Relaxed structures: La2BiO2

In La2BiO2, one Bi atom in 5 was replaced by Mo or Sn. All runs used one cell of 25 atoms, in which the atoms and the lattice relaxed.

La2BiO2 (I4/mmm), relaxed in HSE06:
{"group": "I4/mmm", "cell": {"a": 4.065, "c": 14.25}, "sites": [["Bi", "2a", 0, 0, 0], ["La", "4e", 0, 0, 0.3347], ["O", "4d", 0, 0.5, 0.25]]}

Mo substituting for Bi in La2BiO2 (I4/mmm), 1 in 5, spin-polarized, relaxed in r2SCAN:
{"group": "I4/m", "cell": {"a": 9.215, "c": 14.336}, "sites": [["Bi", "8h", 0.1697, 0.6763, 0], ["La", "4e", 0, 0, 0.339], ["La", "16i", 0.0995, 0.3004, 0.168], ["Mo", "2a", 0, 0, 0], ["O", "4d", 0, 0.5, 0.25], ["O", "16i", 0.0975, 0.8045, 0.2541]]}

Mo substituting for Bi in La2BiO2 (I4/mmm), 1 in 5, spin-polarized, relaxed in PBEsol:
{"group": "I4/m", "cell": {"a": 9.072, "c": 14.209}, "sites": [["Bi", "8h", 0.171, 0.6722, 0], ["La", "4e", 0, 0, 0.3408], ["La", "16i", 0.0988, 0.2993, 0.1673], ["Mo", "2a", 0, 0, 0], ["O", "4d", 0, 0.5, 0.25], ["O", "16i", 0.0981, 0.8041, 0.2546]]}

Mo substituting for Bi in La2BiO2 (I4/mmm), 1 in 5, spin-polarized, relaxed in HSE06:
{"group": "I4/m", "cell": {"a": 9.207, "c": 14.349}, "sites": [["Bi", "8h", 0.167, 0.6814, 0], ["La", "4e", 0, 0, 0.3385], ["La", "16i", 0.099, 0.2998, 0.1689], ["Mo", "2a", 0, 0, 0], ["O", "4d", 0, 0.5, 0.25], ["O", "16i", 0.0975, 0.8047, 0.2547]]}

Sn substituting for Bi in La2BiO2 (I4/mmm), 1 in 5, relaxed in r2SCAN:
{"group": "I4/m", "cell": {"a": 9.086, "c": 14.375}, "sites": [["Bi", "8h", 0.1114, 0.3088, 0.5], ["La", "4e", 0, 0, 0.3375], ["La", "16i", 0.0987, 0.2983, 0.1658], ["O", "4d", 0, 0.5, 0.25], ["O", "16i", 0.1, 0.8005, 0.2527], ["Sn", "2a", 0, 0, 0]]}

Sn substituting for Bi in La2BiO2 (I4/mmm), 1 in 5, relaxed in PBEsol:
{"group": "I4/m", "cell": {"a": 8.985, "c": 14.188}, "sites": [["Bi", "8h", 0.1084, 0.3085, 0.5], ["La", "4e", 0, 0, 0.338], ["La", "16i", 0.0987, 0.2983, 0.165], ["O", "4d", 0, 0.5, 0.25], ["O", "16i", 0.1, 0.8005, 0.2525], ["Sn", "2a", 0, 0, 0]]}

Sn substituting for Bi in La2BiO2 (I4/mmm), 1 in 5, relaxed in HSE06:
{"group": "I4/m", "cell": {"a": 9.059, "c": 14.395}, "sites": [["Bi", "8h", 0.1108, 0.311, 0.5], ["La", "4e", 0, 0, 0.3371], ["La", "16i", 0.0987, 0.2983, 0.1665], ["O", "4d", 0, 0.5, 0.25], ["O", "16i", 0.0999, 0.8006, 0.2528], ["Sn", "2a", 0, 0, 0]]}
